Monoclinic Ba3LaO4 from first principles

The starting structure is a calculated one, made by putting other elements into a structure from the Materials Project or the Crystallography Open Database and relaxing it with the learned potential PET-OMat.

How was it computed?
The geometry is from r2SCAN (our DFT code, 500 eV cutoff) under symmetry constraints. Values from PBEsol (our DFT code) and the machine-learned potential SevenNet-0 follow a separate relaxation.

Computing times, on virtual CPUs of a shared AMD EPYC server
Method | k-points | One run
r2SCAN (our DFT code) | 11×11×6 | 2.2 min on 1 CPU
r2SCAN (VASP) | 11×11×6 | not given
PBEsol (our DFT code) | 11×11×6 | 99 s on 1 CPU
r2SCAN+D3(BJ)-ATM (our DFT code) | 11×11×6 | 78 s on 1 CPU
HISS (our DFT code) | 10×10×6 | 72 s on 12 CPUs
HSE06 (our DFT code) | 10×10×6 | 75 s on 12 CPUs
SevenNet-0 | n/a | under 1 s on 1 CPU
One run is the wall time to compute the 8-atom cell from scratch, at fixed geometry with those k-points, plus any analysis of its bands, orbitals and charges, which differs between methods.

The density of states is a broadened average over interpolated bands, and can be 20% or more from the value at the Fermi level itself.

Where are the atoms?
The crystal is monoclinic (C2/m). Its primitive cell in extended XYZ format, in Å:
8
Lattice="6.3798 -1.9039 -0.0008 6.3798 1.9039 -0.0008 -1.2384 0 6.5664" pbc="T T T"
O 0.893 0 2.595
O 10.628 0 3.97
O 4.673 0 1.031
O 6.848 0 5.533
Ba 0 0 0
Ba 2.274 0 4.925
Ba 9.247 0 1.64
La 5.761 0 3.282

What does the calculation predict?
Property | Method and value
Formation energy (eV/atom) | r2SCAN gives −2.862, PBEsol gives −2.716, SevenNet-0 gives −2.677
Volume per atom (Å³) | r2SCAN gives 19.94, PBEsol gives 19.33, SevenNet-0 gives 20.93
Bulk modulus (GPa) | PBEsol gives 86, SevenNet-0 gives 66
Density of states at E_F (states/eV per atom) | r2SCAN gives 0.23, PBEsol gives 0.22
Shear modulus (GPa) | PBEsol gives 44, SevenNet-0 gives 28
Debye temperature from elasticity (K) | PBEsol gives 318, SevenNet-0 gives 258

It has no band gap in r2SCAN, and the states at the Fermi level are mainly Ba d and La d. It has none in HISS or HSE06 either.

What is known of its stability?
At 0 K, PBEsol finds no imaginary vibration at the zone centre.